Mn2Co3Si (P63/mmc)

Mn2Co3Si was modelled from Ti2Co3Si (P63/mmc) by replacing Ti by Mn.

Method
Structure relaxed by r2SCAN in our DFT code. Also run on that structure: PBEsol+SOC (VASP). Relaxed separately: PBEsol (our DFT code).

Computing times, on virtual CPUs of a shared AMD EPYC server
Method | k-points | One run
r2SCAN (our DFT code) | 8×8×4 | 1.7 min on 1 CPU
PBEsol (our DFT code) | 8×8×4 | 60 s on 1 CPU
PBEsol+SOC (VASP) | 8×8×4 | not given
rMS-RPBEl (VASP) | 8×8×4 | not given
r2SCAN (our DFT code, second run) | 8×8×4 | 62 s on 1 CPU
One run is the wall time to compute the 12-atom cell from scratch, at fixed geometry with those k-points, plus any analysis of its bands, orbitals and charges, which differs between methods.

r2SCAN tends to overstate a metal's moments. The formation energy's elemental references include antiferromagnetic fcc Mn. Bulk Mn2Co3Si was computed with parallel spins. At its relaxed geometry under PBEsol, the lower of two antiparallel starts ends within 15 meV per magnetic atom, so the true order is left open. That test may not hold for r2SCAN, which finds much larger moments.

Properties
Formation energy (eV/atom): r2SCAN gives −0.294, PBEsol gives −0.158
Spin moment per atom (μB): r2SCAN gives 2.06, PBEsol gives 1.52, PBEsol+SOC gives 1.73
Volume per atom (Å³): r2SCAN gives 12.14, PBEsol gives 11.34
Bulk modulus (GPa): r2SCAN gives 167, PBEsol gives 174

It has no band gap in r2SCAN, and the states at the Fermi level are mainly Co d. Local-orbital PBEsol in the program CP2K has no result, as it didn't converge within the allowed steps.

Stability
At 0 K, PBEsol finds no imaginary vibration at the zone centre.

Structure
The crystal is hexagonal (P63/mmc). Its primitive cell in POSCAR format:
Mn2Co3Si
1.0
4.7048 0 0
-2.3524 4.0745 0
0 0 7.6012
Si Mn Co
2 4 6
Direct
0 0 0
0 0 0.5
0.3333 0.6667 0.0641
0.6667 0.3333 0.9359
0.6667 0.3333 0.5641
0.3333 0.6667 0.4359
0.8289 0.6577 0.25
0.1711 0.3423 0.75
0.1711 0.8289 0.75
0.8289 0.1711 0.25
0.3423 0.1711 0.25
0.6577 0.8289 0.75